Relaxed structures: ZrMoN2

In ZrMoN2, every Mo atom was replaced by Cr, Ru or W. Each began in the structure of ZrMoN2, and the atoms and the lattice relaxed within its symmetry.

ZrRuN2 (P-3m1), unstable to distortion according to a learned potential, relaxed in PBEsol (VASP):
{"group": "P-3m1", "cell": {"a": 3.005, "c": 5.505}, "sites": [["N", "2d", "1/3", "2/3", 0.7686], ["Ru", "1a", 0, 0, 0], ["Zr", "1b", 0, 0, 0.5]]}
